Relaxed structures: KGeSb

In KGeSb, every Sb atom was replaced by P, As or Bi. Each began in the structure of KGeSb, and the atoms and the lattice relaxed within its symmetry.

KGeSb (R3m), relaxed in PBEsol (Quantum ESPRESSO):
{"group": "R3m", "cell": {"a": 4.111, "c": 19.301}, "sites": [["Ge", "3a", 0, 0, 0.7938], ["K", "3a", 0, 0, 0.0002], ["Sb", "3a", 0, 0, 0.1958]]}

KGeSb (R3m), relaxed in SG4 (VASP):
{"group": "R3m", "cell": {"a": 4.09, "c": 19.447}, "sites": [["Ge", "3a", 0, 0, 0.2062], ["K", "3a", 0, 0, 0.9997], ["Sb", "3a", 0, 0, 0.8043]]}

KGeP (R3m), relaxed in SG4 (VASP):
{"group": "R3m", "cell": {"a": 3.69, "c": 18.762}, "sites": [["Ge", "3a", 0, 0, 0.199], ["K", "3a", 0, 0, 0.007], ["P", "3a", 0, 0, 0.8042]]}

KGeAs (R3m), relaxed in PBEsol (Quantum ESPRESSO):
{"group": "R3m", "cell": {"a": 3.853, "c": 18.768}, "sites": [["As", "3a", 0, 0, 0.1963], ["Ge", "3a", 0, 0, 0.7983], ["K", "3a", 0, 0, 0.9952]]}

KGeAs (R3m), relaxed in SG4 (VASP):
{"group": "R3m", "cell": {"a": 3.836, "c": 18.897}, "sites": [["As", "3a", 0, 0, 0.1963], ["Ge", "3a", 0, 0, 0.7983], ["K", "3a", 0, 0, 0.9952]]}

KGeBi (R3m), relaxed in PBEsol (Quantum ESPRESSO):
{"group": "R3m", "cell": {"a": 4.234, "c": 19.41}, "sites": [["Bi", "3a", 0, 0, 0.804], ["Ge", "3a", 0, 0, 0.2085], ["K", "3a", 0, 0, 0.9977]]}

KGeBi (R3m), relaxed in SG4 (VASP):
{"group": "R3m", "cell": {"a": 4.21, "c": 19.566}, "sites": [["Bi", "3a", 0, 0, 0.8042], ["Ge", "3a", 0, 0, 0.2086], ["K", "3a", 0, 0, 0.9974]]}

KGeBi (R3m), held on the lattice of KGeSb, relaxed in r2SCAN (VASP):
{"group": "R3m", "cell": {"a": 4.143, "c": 19.452}, "sites": [["Bi", "3a", 0, 0, 0.8035], ["Ge", "3a", 0, 0, 0.2089], ["K", "3a", 0, 0, 0.9977]]}

KGeBi (R3m), held on the lattice of KGeSb, relaxed in PBEsol (Quantum ESPRESSO):
{"group": "R3m", "cell": {"a": 4.111, "c": 19.301}, "sites": [["Bi", "3a", 0, 0, 0.197], ["Ge", "3a", 0, 0, 0.7905], ["K", "3a", 0, 0, 0.0023]]}

KGeBi (R3m), held on the lattice of KGeSb, relaxed in SG4 (VASP):
{"group": "R3m", "cell": {"a": 4.09, "c": 19.447}, "sites": [["Bi", "3a", 0, 0, 0.8032], ["Ge", "3a", 0, 0, 0.2095], ["K", "3a", 0, 0, 0.9974]]}
